Relaxed structures: YHf2Rh3

In YHf2Rh3, every Hf atom was replaced by Ti, Zr or Ta. Each began in the structure of YHf2Rh3, and the atoms and the lattice relaxed within its symmetry.

YHf2Rh3 (P4/mmm), relaxed in LDA (VASP):
{"group": "P4/mmm", "cell": {"a": 3.192, "c": 10.242}, "sites": [["Hf", "2g", 0, 0, 0.3386], ["Rh", "1d", 0.5, 0.5, 0.5], ["Rh", "2h", 0.5, 0.5, 0.1967], ["Y", "1a", 0, 0, 0]]}

YHf2Rh3 (P4/mmm), relaxed in BEEF-vdW (VASP):
{"group": "P4/mmm", "cell": {"a": 3.275, "c": 10.428}, "sites": [["Hf", "2g", 0, 0, 0.3385], ["Rh", "1d", 0.5, 0.5, 0.5], ["Rh", "2h", 0.5, 0.5, 0.196], ["Y", "1a", 0, 0, 0]]}

YHf2Rh3 (P4/mmm), relaxed in r2SCAN+SOC (our DFT code):
{"group": "P4/mmm", "cell": {"a": 3.239, "c": 10.456}, "sites": [["Hf", "2g", 0, 0, 0.3393], ["Rh", "1d", 0.5, 0.5, 0.5], ["Rh", "2h", 0.5, 0.5, 0.1995], ["Y", "1a", 0, 0, 0]]}

YHf2Rh3 (P4/mmm), relaxed in HSEsol (our DFT code):
{"group": "P4/mmm", "cell": {"a": 3.209, "c": 10.397}, "sites": [["Hf", "2g", 0, 0, 0.3398], ["Rh", "1d", 0.5, 0.5, 0.5], ["Rh", "2h", 0.5, 0.5, 0.2009], ["Y", "1a", 0, 0, 0]]}

YHf2Rh3 (P4/mmm), relaxed in HSE06 (our DFT code):
{"group": "P4/mmm", "cell": {"a": 3.238, "c": 10.478}, "sites": [["Hf", "2g", 0, 0, 0.3397], ["Rh", "1d", 0.5, 0.5, 0.5], ["Rh", "2h", 0.5, 0.5, 0.201], ["Y", "1a", 0, 0, 0]]}

YTi2Rh3 (P4/mmm), relaxed in r2SCAN+SOC (our DFT code):
{"group": "P4/mmm", "cell": {"a": 3.087, "c": 10.374}, "sites": [["Rh", "1d", 0.5, 0.5, 0.5], ["Rh", "2h", 0.5, 0.5, 0.211], ["Ti", "2g", 0, 0, 0.3439], ["Y", "1a", 0, 0, 0]]}

YTi2Rh3 (P4/mmm), relaxed in HSE06 (our DFT code):
{"group": "P4/mmm", "cell": {"a": 3.074, "c": 10.37}, "sites": [["Rh", "1d", 0.5, 0.5, 0.5], ["Rh", "2h", 0.5, 0.5, 0.2126], ["Ti", "2g", 0, 0, 0.3433], ["Y", "1a", 0, 0, 0]]}

YZr2Rh3 (P4/mmm), relaxed in r2SCAN (our DFT code):
{"group": "P4/mmm", "cell": {"a": 3.283, "c": 10.354}, "sites": [["Rh", "1d", 0.5, 0.5, 0.5], ["Rh", "2h", 0.5, 0.5, 0.1952], ["Y", "1a", 0, 0, 0], ["Zr", "2g", 0, 0, 0.3374]]}

YZr2Rh3 (P4/mmm), relaxed in PBEsol (our DFT code):
{"group": "P4/mmm", "cell": {"a": 3.265, "c": 10.162}, "sites": [["Rh", "1d", 0.5, 0.5, 0.5], ["Rh", "2h", 0.5, 0.5, 0.1913], ["Y", "1a", 0, 0, 0], ["Zr", "2g", 0, 0, 0.3374]]}

YZr2Rh3 (P4/mmm), relaxed in LDA (VASP):
{"group": "P4/mmm", "cell": {"a": 3.244, "c": 10.062}, "sites": [["Rh", "1d", 0.5, 0.5, 0.5], ["Rh", "2h", 0.5, 0.5, 0.1896], ["Y", "1a", 0, 0, 0], ["Zr", "2g", 0, 0, 0.3372]]}

YZr2Rh3 (P4/mmm), relaxed in r2SCAN+SOC (our DFT code):
{"group": "P4/mmm", "cell": {"a": 3.289, "c": 10.318}, "sites": [["Rh", "1d", 0.5, 0.5, 0.5], ["Rh", "2h", 0.5, 0.5, 0.1949], ["Y", "1a", 0, 0, 0], ["Zr", "2g", 0, 0, 0.3374]]}

YZr2Rh3 (P4/mmm), relaxed in HSE06 (our DFT code):
{"group": "P4/mmm", "cell": {"a": 3.272, "c": 10.383}, "sites": [["Rh", "1d", 0.5, 0.5, 0.5], ["Rh", "2h", 0.5, 0.5, 0.1989], ["Y", "1a", 0, 0, 0], ["Zr", "2g", 0, 0, 0.3377]]}

YTa2Rh3 (P4/mmm), unstable to distortion according to a learned potential, relaxed in PBEsol (our DFT code):
{"group": "P4/mmm", "cell": {"a": 3.151, "c": 10.35}, "sites": [["Rh", "1d", 0.5, 0.5, 0.5], ["Rh", "2h", 0.5, 0.5, 0.2068], ["Ta", "2g", 0, 0, 0.3437], ["Y", "1a", 0, 0, 0]]}

YTa2Rh3 (P4/mmm), unstable to distortion according to a learned potential, relaxed in LDA (VASP):
{"group": "P4/mmm", "cell": {"a": 3.115, "c": 10.343}, "sites": [["Rh", "1d", 0.5, 0.5, 0.5], ["Rh", "2h", 0.5, 0.5, 0.2036], ["Ta", "2g", 0, 0, 0.3429], ["Y", "1a", 0, 0, 0]]}

YTa2Rh3 (P4/mmm), unstable to distortion according to a learned potential, relaxed in BEEF-vdW (VASP):
{"group": "P4/mmm", "cell": {"a": 3.201, "c": 10.462}, "sites": [["Rh", "1d", 0.5, 0.5, 0.5], ["Rh", "2h", 0.5, 0.5, 0.2062], ["Ta", "2g", 0, 0, 0.344], ["Y", "1a", 0, 0, 0]]}

YTa2Rh3 (P4/mmm), unstable to distortion according to a learned potential, relaxed in r2SCAN+SOC (our DFT code):
{"group": "P4/mmm", "cell": {"a": 3.192, "c": 10.355}, "sites": [["Rh", "1d", 0.5, 0.5, 0.5], ["Rh", "2h", 0.5, 0.5, 0.2123], ["Ta", "2g", 0, 0, 0.3443], ["Y", "1a", 0, 0, 0]]}

YTa2Rh3 (P4/mmm), unstable to distortion according to a learned potential, relaxed in HSEsol (our DFT code):
{"group": "P4/mmm", "cell": {"a": 3.178, "c": 10.21}, "sites": [["Rh", "1d", 0.5, 0.5, 0.5], ["Rh", "2h", 0.5, 0.5, 0.215], ["Ta", "2g", 0, 0, 0.3441], ["Y", "1a", 0, 0, 0]]}

YTa2Rh3 (P4/mmm), unstable to distortion according to a learned potential, relaxed in HSE06 (our DFT code):
{"group": "P4/mmm", "cell": {"a": 3.21, "c": 10.26}, "sites": [["Rh", "1d", 0.5, 0.5, 0.5], ["Rh", "2h", 0.5, 0.5, 0.2166], ["Ta", "2g", 0, 0, 0.3442], ["Y", "1a", 0, 0, 0]]}

YTi2Rh3 (P4/mmm), held on the lattice of YHf2Rh3, relaxed in r2SCAN (our DFT code):
{"group": "P4/mmm", "cell": {"a": 3.243, "c": 10.441}, "sites": [["Rh", "1d", 0.5, 0.5, 0.5], ["Rh", "2h", 0.5, 0.5, 0.2179], ["Ti", "2g", 0, 0, 0.3446], ["Y", "1a", 0, 0, 0]]}

YTi2Rh3 (P4/mmm), held on the lattice of YHf2Rh3, relaxed in PBEsol (our DFT code):
{"group": "P4/mmm", "cell": {"a": 3.222, "c": 10.325}, "sites": [["Rh", "1d", 0.5, 0.5, 0.5], ["Rh", "2h", 0.5, 0.5, 0.2164], ["Ti", "2g", 0, 0, 0.3447], ["Y", "1a", 0, 0, 0]]}

YTi2Rh3 (P4/mmm), held on the lattice of YHf2Rh3, relaxed in LDA (VASP):
{"group": "P4/mmm", "cell": {"a": 3.192, "c": 10.242}, "sites": [["Rh", "1d", 0.5, 0.5, 0.5], ["Rh", "2h", 0.5, 0.5, 0.2163], ["Ti", "2g", 0, 0, 0.3447], ["Y", "1a", 0, 0, 0]]}

YTi2Rh3 (P4/mmm), held on the lattice of YHf2Rh3, relaxed in r2SCAN+SOC (our DFT code):
{"group": "P4/mmm", "cell": {"a": 3.239, "c": 10.457}, "sites": [["Rh", "1d", 0.5, 0.5, 0.5], ["Rh", "2h", 0.5, 0.5, 0.2178], ["Ti", "2g", 0, 0, 0.3447], ["Y", "1a", 0, 0, 0]]}

YTi2Rh3 (P4/mmm), held on the lattice of YHf2Rh3, relaxed in HSE06 (our DFT code):
{"group": "P4/mmm", "cell": {"a": 3.237, "c": 10.479}, "sites": [["Rh", "1d", 0.5, 0.5, 0.5], ["Rh", "2h", 0.5, 0.5, 0.22], ["Ti", "2g", 0, 0, 0.3446], ["Y", "1a", 0, 0, 0]]}
